Relaxed structures: MgCd3S4

In MgCd3S4, every S atom was replaced by Se or Te. Each began in the structure of MgCd3S4, and the atoms and the lattice relaxed within its symmetry.

MgCd3S4 (Amm2), relaxed in WC (SIESTA):
{"group": "Amm2", "cell": {"a": 4.114, "b": 8.211, "c": 11.585}, "sites": [["Cd", "2b", 0.5, 0, 0.5008], ["Cd", "4d", 0, 0.2481, 0.7499], ["Mg", "2b", 0.5, 0, 0.999], ["S", "2a", 0, 0, 0.375], ["S", "2a", 0, 0, 0.88], ["S", "4e", 0.5, 0.245, 0.1227]]}

MgCd3Se4 (Amm2), relaxed in PBE (VASP):
{"group": "Amm2", "cell": {"a": 4.354, "b": 8.695, "c": 12.28}, "sites": [["Cd", "2b", 0.5, 0, 0.5011], ["Cd", "4d", 0, 0.2481, 0.7499], ["Mg", "2b", 0.5, 0, 0.9988], ["Se", "2a", 0, 0, 0.3751], ["Se", "2a", 0, 0, 0.8808], ["Se", "4e", 0.5, 0.244, 0.1222]]}

MgCd3Se4 (Amm2), relaxed in WC (SIESTA):
{"group": "Amm2", "cell": {"a": 4.301, "b": 8.587, "c": 12.119}, "sites": [["Cd", "2b", 0.5, 0, 0.5008], ["Cd", "4d", 0, 0.2482, 0.7499], ["Mg", "2b", 0.5, 0, 0.9989], ["Se", "2a", 0, 0, 0.3749], ["Se", "2a", 0, 0, 0.8793], ["Se", "4e", 0.5, 0.2457, 0.1232]]}

MgCd3Te4 (Amm2), relaxed in PBE (VASP):
{"group": "Amm2", "cell": {"a": 4.666, "b": 9.319, "c": 13.169}, "sites": [["Cd", "2b", 0.5, 0, 0.5008], ["Cd", "4d", 0, 0.2489, 0.7499], ["Mg", "2b", 0.5, 0, 0.999], ["Te", "2a", 0, 0, 0.3751], ["Te", "2a", 0, 0, 0.8781], ["Te", "4e", 0.5, 0.2467, 0.1236]]}

MgCd3Se4 (Amm2), held on the lattice of MgCd3S4, relaxed in PBE (VASP):
{"group": "Amm2", "cell": {"a": 4.157, "b": 8.305, "c": 11.728}, "sites": [["Cd", "2b", 0.5, 0, 0.5026], ["Cd", "4d", 0, 0.2469, 0.7499], ["Mg", "2b", 0.5, 0, 0.9974], ["Se", "2a", 0, 0, 0.3751], ["Se", "2a", 0, 0, 0.882], ["Se", "4e", 0.5, 0.2414, 0.1216]]}

MgCd3Se4 (Amm2), held on the lattice of MgCd3S4, relaxed in WC (SIESTA):
{"group": "Amm2", "cell": {"a": 4.114, "b": 8.211, "c": 11.585}, "sites": [["Cd", "2b", 0.5, 0, 0.503], ["Cd", "4d", 0, 0.2479, 0.7498], ["Mg", "2b", 0.5, 0, 0.9967], ["Se", "2a", 0, 0, 0.3758], ["Se", "2a", 0, 0, 0.8804], ["Se", "4e", 0.5, 0.2418, 0.1223]]}
